Computed properties of Ba2SnGe (Amm2)

The starting structure is a calculated one from the Open Quantum Materials Database.

Method
We optimised the atoms and lattice with plane-wave r2SCAN in our DFT code, keeping the symmetry. For comparison we relaxed it with PBEsol (our DFT code).

Computing times, on virtual CPUs of a shared AMD EPYC server
Method | k-points | One run
r2SCAN (our DFT code) | 9×8×8 | 96 s on 1 CPU
PBEsol (our DFT code) | 9×8×8 | 75 s on 1 CPU
v2-sregTM (VASP) | 9×8×8 | not given
MS2 (GPAW) | 9×8×8 | not given
One run is the wall time to compute the 4-atom cell from scratch, at fixed geometry with those k-points, plus any analysis of its bands, orbitals and charges, which differs between methods.

The plasma energy is the unscreened one, from the bands' slopes on the Fermi surface, which was sampled on a fine grid of its own, and not on the k-mesh. It is not the plasmon's energy, which is shifted by transitions between bands. Among metals that have been measured, Drude fits to optical data mostly come within 10% of such values for simple and noble metals. They are up to about 40% lower for transition metals and their compounds, and lower still for strongly correlated ones. The mean over directions is a root mean square. The product ρλ of resistivity and mean free path follows from the Fermi surface alone, which was sampled on a fine grid of its own, and not on the k-mesh. It assumes one mean free path λ for all electrons, and gives neither ρ nor λ by itself. The smaller it is, the less resistivity a thin film's or wire's surfaces add. As a guide to real films it is rough: among metals that have been measured, fits to resistivity against thickness match it for some, and are larger for most, at times tenfold. The mean over directions is a harmonic one.

Properties
Property | r2SCAN | PBEsol
Formation energy (eV/atom) | −0.768 | −0.693
Volume per atom (Å³) | 36.59 | 34.92
Drude plasma energy (mean over directions), in eV | 1.63 | 1.93
Resistivity times mean free path, ρλ (mean over directions), in 10⁻¹⁶ Ω m² | 85.2 | 53.7

It has no band gap in r2SCAN.

Stability
At 0 K, r2SCAN finds no imaginary vibration in a supercell of 48 atoms.

Structure
The crystal is orthorhombic (Amm2). Its primitive cell in fractional coordinates:
a, b, c = 4.514, 6.707, 6.707 Å; α, β, γ = 46.12°, 90°, 90°
Ge 0.5 0.4359 0.4359
Sn 0 0.2985 0.2985
Ba 0 0.9989 0.9989
Ba 0.5 0.7266 0.7266